Relaxed structures: GaAl2PAs2

One point defect at a time was put into GaAl2PAs2: Al vacancy (next to 1 As and 3 P); Al-on-P antisite; Li interstitial. The perfect cell has 24 atoms. Its lattice was held, and the atoms relaxed.

A neutral Al vacancy (next to 1 As and 3 P) in GaAl2PAs2 (P3m1), 24-atom cell, relaxed in PBEsol (VASP):
{"group": "P3m1", "cell": {"a": 7.928, "c": 9.7}, "sites": [["Al", "1b", "1/3", "2/3", 0.6627], ["Al", "3d", 0.33, 0.165, 0.6497], ["Al", "3d", 0.5023, 0.0045, 0.3435], ["As", "1a", 0, 0, 0.125], ["As", "1c", "2/3", "1/3", 0.7418], ["As", "3d", 0.0011, 0.5005, 0.0866], ["As", "3d", 0.1647, 0.3295, 0.7491], ["Ga", "1c", "2/3", "1/3", 0.9963], ["Ga", "3d", 0.1605, 0.321, 0.0044], ["P", "1b", "1/3", "2/3", 0.416], ["P", "3d", 0.3217, 0.1609, 0.4062]]}

A neutral Al-on-P antisite in GaAl2PAs2 (P3m1), 24-atom cell, relaxed in PBEsol (VASP):
{"group": "P3m1", "cell": {"a": 7.928, "c": 9.7}, "sites": [["Al", "1a", 0, 0, 0.4211], ["Al", "1a", 0, 0, 0.6774], ["Al", "1c", "2/3", "1/3", 0.3407], ["Al", "3d", 0.1767, 0.3535, 0.3308], ["Al", "3d", 0.5011, 0.0022, 0.6618], ["As", "1b", "1/3", "2/3", 0.7373], ["As", "1c", "2/3", "1/3", 0.0926], ["As", "3d", 0.1695, 0.3391, 0.0809], ["As", "3d", 0.3375, 0.1687, 0.7536], ["Ga", "1b", "1/3", "2/3", 0.9855], ["Ga", "3d", 0.3372, 0.1686, 0.0036], ["P", "3d", 0.5014, 0.0028, 0.4178]]}

A neutral Li interstitial in GaAl2PAs2 (P3m1), 24-atom cell, relaxed in PBEsol (VASP):
{"group": "P3m1", "cell": {"a": 7.928, "c": 9.7}, "sites": [["Al", "1a", 0, 0, 0.3532], ["Al", "1b", "1/3", "2/3", 0.6606], ["Al", "3d", 0.338, 0.169, 0.6627], ["Al", "3d", 0.5002, 0.0004, 0.3479], ["As", "1a", 0, 0, 0.098], ["As", "1c", "2/3", "1/3", 0.7541], ["As", "3d", 0.1685, 0.3369, 0.7523], ["As", "3d", 0.5012, 0.0024, 0.0943], ["Ga", "1c", "2/3", "1/3", 0.006], ["Ga", "3d", 0.1694, 0.3389, 0.011], ["Li", "1a", 0, 0, 0.8437], ["P", "1b", "1/3", "2/3", 0.419], ["P", "3d", 0.334, 0.167, 0.4203]]}
